Relaxed structures: V3C2Si

In V3C2Si, one Si atom in 8 was replaced by Al or As. All runs used one cell of 48 atoms, in which the atoms and the lattice relaxed.

V3C2Si (P63/mmc), relaxed in r2SCAN+SOC:
{"group": "P6_3/mmc", "cell": {"a": 2.922, "c": 16.959}, "sites": [["C", "4f", "1/3", "2/3", 0.0722], ["Si", "2b", 0, 0, 0.25], ["V", "2a", 0, 0, 0], ["V", "4f", "1/3", "2/3", 0.6363]]}

Al substituting for Si in V3C2Si (P63/mmc), 1 in 8, relaxed in r2SCAN:
{"group": "P-6m2", "cell": {"a": 5.83, "c": 17.102}, "sites": [["Al", "1a", 0, 0, 0], ["C", "2h", "1/3", "2/3", 0.1808], ["C", "2i", "2/3", "1/3", 0.3231], ["C", "6n", 0.1666, 0.3331, 0.3233], ["C", "6n", 0.334, 0.167, 0.1794], ["Si", "1b", 0, 0, 0.5], ["Si", "3j", 0.008, 0.504, 0], ["Si", "3k", 0.0013, 0.5006, 0.5], ["V", "2g", 0, 0, 0.2516], ["V", "2h", "1/3", "2/3", 0.3869], ["V", "2i", "2/3", "1/3", 0.1137], ["V", "6n", 0.1692, 0.3384, 0.1174], ["V", "6n", 0.3331, 0.1666, 0.3875], ["V", "6n", 0.5004, 0.0007, 0.2517]]}

Al substituting for Si in V3C2Si (P63/mmc), 1 in 8, relaxed in PBEsol:
{"group": "P-6m2", "cell": {"a": 5.786, "c": 17.064}, "sites": [["Al", "1a", 0, 0, 0], ["C", "2h", "1/3", "2/3", 0.1811], ["C", "2i", "2/3", "1/3", 0.3226], ["C", "6n", 0.1666, 0.3331, 0.3227], ["C", "6n", 0.334, 0.167, 0.1797], ["Si", "1b", 0, 0, 0.5], ["Si", "3j", 0.0065, 0.5033, 0], ["Si", "3k", 0.0007, 0.5004, 0.5], ["V", "2g", 0, 0, 0.2513], ["V", "2h", "1/3", "2/3", 0.3867], ["V", "2i", "2/3", "1/3", 0.114], ["V", "6n", 0.1692, 0.3384, 0.1173], ["V", "6n", 0.3331, 0.1665, 0.3871], ["V", "6n", 0.5002, 0.0005, 0.2515]]}

Al substituting for Si in V3C2Si (P63/mmc), 1 in 8, relaxed in r2SCAN+SOC:
{"group": "P-6m2", "cell": {"a": 5.83, "c": 17.103}, "sites": [["Al", "1a", 0, 0, 0], ["C", "2h", "1/3", "2/3", 0.1809], ["C", "2i", "2/3", "1/3", 0.3231], ["C", "6n", 0.1665, 0.3331, 0.3233], ["C", "6n", 0.334, 0.167, 0.1794], ["Si", "1b", 0, 0, 0.5], ["Si", "3j", 0.0081, 0.504, 0], ["Si", "3k", 0.0012, 0.5006, 0.5], ["V", "2g", 0, 0, 0.2517], ["V", "2h", "1/3", "2/3", 0.3869], ["V", "2i", "2/3", "1/3", 0.1136], ["V", "6n", 0.1692, 0.3384, 0.1174], ["V", "6n", 0.3331, 0.1666, 0.3875], ["V", "6n", 0.5004, 0.0008, 0.2517]]}

As substituting for Si in V3C2Si (P63/mmc), 1 in 8, relaxed in r2SCAN:
{"group": "P-6m2", "cell": {"a": 5.88, "c": 16.84}, "sites": [["As", "1a", 0, 0, 0], ["C", "2h", "1/3", "2/3", 0.1768], ["C", "2i", "2/3", "1/3", 0.3225], ["C", "6n", 0.1665, 0.3331, 0.3223], ["C", "6n", 0.3351, 0.1675, 0.1773], ["Si", "1b", 0, 0, 0.5], ["Si", "3j", 0.009, 0.5045, 0], ["Si", "3k", 0.0015, 0.5008, 0.5], ["V", "2g", 0, 0, 0.2504], ["V", "2h", "1/3", "2/3", 0.3856], ["V", "2i", "2/3", "1/3", 0.1114], ["V", "6n", 0.1657, 0.3313, 0.1145], ["V", "6n", 0.3336, 0.1668, 0.3864], ["V", "6n", 0.5011, 0.0023, 0.2495]]}

As substituting for Si in V3C2Si (P63/mmc), 1 in 8, relaxed in PBEsol:
{"group": "P-6m2", "cell": {"a": 5.825, "c": 16.845}, "sites": [["As", "1a", 0, 0, 0], ["C", "2h", "1/3", "2/3", 0.1774], ["C", "2i", "2/3", "1/3", 0.322], ["C", "6n", 0.1666, 0.3332, 0.3218], ["C", "6n", 0.3345, 0.1673, 0.1779], ["Si", "1b", 0, 0, 0.5], ["Si", "3j", 0.0046, 0.5023, 0], ["Si", "3k", 0.0007, 0.5003, 0.5], ["V", "2g", 0, 0, 0.2502], ["V", "2h", "1/3", "2/3", 0.3856], ["V", "2i", "2/3", "1/3", 0.1127], ["V", "6n", 0.1657, 0.3315, 0.1145], ["V", "6n", 0.3335, 0.1668, 0.386], ["V", "6n", 0.5007, 0.0014, 0.2496]]}

As substituting for Si in V3C2Si (P63/mmc), 1 in 8, relaxed in r2SCAN+SOC:
{"group": "P-6m2", "cell": {"a": 5.88, "c": 16.839}, "sites": [["As", "1a", 0, 0, 0], ["C", "2h", "1/3", "2/3", 0.1768], ["C", "2i", "2/3", "1/3", 0.3226], ["C", "6n", 0.1665, 0.333, 0.3223], ["C", "6n", 0.3352, 0.1676, 0.1773], ["Si", "1b", 0, 0, 0.5], ["Si", "3j", 0.0098, 0.5049, 0], ["Si", "3k", 0.002, 0.501, 0.5], ["V", "2g", 0, 0, 0.2505], ["V", "2h", "1/3", "2/3", 0.3855], ["V", "2i", "2/3", "1/3", 0.1113], ["V", "6n", 0.1657, 0.3313, 0.1146], ["V", "6n", 0.3336, 0.1668, 0.3865], ["V", "6n", 0.5012, 0.0025, 0.2495]]}
